Relaxed structures: Fe2O3

In Fe2O3, every Fe atom was replaced by Cr or Ga. Each began in the structure of Fe2O3, and the atoms and the lattice relaxed within its symmetry.

Ga2O3 (R-3c), held on the lattice of Fe2O3, relaxed in PBEsol (Quantum ESPRESSO):
{"group": "R-3c", "cell": {"a": 4.692, "c": 13.176}, "sites": [["Ga", "12c", 0, 0, 0.1462], ["O", "18e", 0, 0.3044, 0.75]]}
